Crystal record: CrCo5Cu2 (I4/mmm)

CrCo5Cu2 was modelled from CrNi5Cu2 (I4/mmm) by replacing Ni by Co.

How was it computed?
Structure relaxed by r2SCAN in a DFT program. Relaxed separately: the machine-learned potential MACE-MPA-0.

Computing times, on virtual CPUs of a shared AMD EPYC server
Method | k-points | One run
r2SCAN | 10×10×10 | 2.6 min on 1 CPU
r2SCAN (second run) | 10×10×10 | 1.7 min on 1 CPU
HSE06 | 8×8×8 | 73 s on 16 CPUs
MACE-MPA-0 | n/a | under 1 s on 1 CPU
PBEsol+DMFT (w2dynamics) | 10×10×10 | not given
One run is the wall time to compute the 8-atom cell from scratch, at fixed geometry with those k-points, plus any analysis of its bands, orbitals and charges, which differs between methods. DMFT's k-points and times are for primitive cells, which can have fewer atoms, and one run covers its bands and all the iterations of its loop.

r2SCAN tends to overstate a metal's moments. The spins were started parallel, and another order may lie lower.

What does the calculation predict?
Formation energy (eV/atom): MACE-MPA-0 gives 0.117
Volume per atom (Å³): MACE-MPA-0 gives 11.16
Bulk modulus (GPa): MACE-MPA-0 gives 182

Dynamical mean-field theory (PBEsol+DMFT in w2dynamics; U = 7.3 eV and J = 0.88 eV on Co d; U = 4.5 eV and J = 0.7 eV on Cr d) describes the paramagnet at 600 K. Such results depend on U and J. The paramagnet is a Fermi liquid. It has a mass enhancement of 2.2 and unscreened d moments of up to 0.8 μB.

What is known of its stability?
At 0 K, PBEsol in a DFT program finds no imaginary vibration at the zone centre. In r2SCAN it is unstable against its elements.

Where are the atoms?
The crystal is tetragonal (I4/mmm). Its primitive cell in extended XYZ format, in Å:
8
Lattice="-3.4973 0 0 0 3.4973 0 1.7487 -1.7487 -7.3427" pbc="T T T"
Cr 0 0 0
Co -1.749 1.749 0
Co -1.749 0 -5.53
Co 0 1.749 -1.813
Co 0 1.749 -5.53
Co -1.749 0 -1.813
Cu -1.749 1.749 -3.649
Cu 0 0 -3.694